Computed properties of CaAl2B2O7 (R32)

The starting structure is a calculated one from the Open Quantum Materials Database.

Our DFT code relaxed the cell in r2SCAN, with our DFT code's soft PAW datasets, plane waves to 500 eV, Gaussian smearing of 0.02 eV. That geometry also served for the hybrid HSE06 (our DFT code). A copy was also relaxed with PBEsol (our DFT code).

Computing times, on virtual CPUs of a shared AMD EPYC server
Method | k-points | One run
r2SCAN (our DFT code) | 6×6×6 | 42 s on 1 CPU
PBEsol (our DFT code) | 6×6×6 | 23 s on 1 CPU
TASK (VASP) | 6×6×6 | not given
HSEsol (VASP) | 3×3×3 | not given
HSE06 (our DFT code) | 3×3×3 | 39 s on 1 CPU
HSE06+BSE (VASP) | 5×5×5 | not given
One run is the wall time to compute the 12-atom cell from scratch, at fixed geometry with those k-points, plus any analysis of its bands, orbitals and charges, which differs between methods. The time of a method with +BSE in its name includes its semilocal bands and screening, but not the run whose gap it borrows.

Band gap (eV): r2SCAN gives 5.38, HSE06 gives 6.51, PBEsol gives 4.78
Formation energy (eV/atom): r2SCAN gives −3.064, PBEsol gives −2.873
Volume per atom (Å³): r2SCAN gives 13.09, PBEsol gives 13.10
Mean static permittivity: r2SCAN gives 5.2, PBEsol gives 5.4
Bulk modulus (GPa): PBEsol gives 102
Harmonic-mean electron mass (m_e): r2SCAN gives 0.542, PBEsol gives 0.545

In r2SCAN the gap is nearly direct; the valence edge is mainly O p. r2SCAN+D4 in our DFT code has no result, as its dispersion term jumps near this geometry. Excitons were added by the Bethe-Salpeter equation (HSE06+BSE, in VASP), on PBEsol bands moved rigidly to the gap of HSE06. In tests, such excitons' binding energies lay up to 35% above those of published calculations. The ions are held still. In a polar crystal their screening weakens the real binding, at times severalfold if it is well under 1 eV. The equation's k-mesh and limited bands can put its refractive index 5% off, or 10% near the absorption edge. HSE06's gap is often 1 to 3 eV too narrow in a wide-gap crystal, and about 1 eV in a thin film, which puts the excitons too low by as much, and an index up to 15% too high. In HSE06+BSE, the lowest direct exciton's binding energy is 1.20 eV, the lowest bright exciton's energy is 5.33 eV and the mean refractive index at 589 nm is 1.64. The binding energy counts from the smallest direct gap, and that exciton is bright.

At 0 K, r2SCAN finds no imaginary vibration at the zone centre.

The crystal is trigonal (R32). Its primitive cell in POSCAR format:
CaAl2B2O7
1.0
4.8019 0 0
-2.401 -4.1586 0
0 2.7724 -7.8653
B O Al Ca
2 7 2 1
Direct
0.7325 0.4649 0.1974
0.2675 0.5351 0.8026
0.5 0 0.5
0.6942 0.7266 0.1915
0.0324 0.4973 0.1915
0.4649 0.1591 0.1915
0.3058 0.8409 0.8085
0.9676 0.2734 0.8085
0.5351 0.5027 0.8085
0.5711 0.1422 0.7132
0.4289 0.8578 0.2868
0 0 0

Ca has 6 O at 2.39 Å; Al has 4 O at 1.68 to 1.78 Å; B has 3 O at 1.37 Å.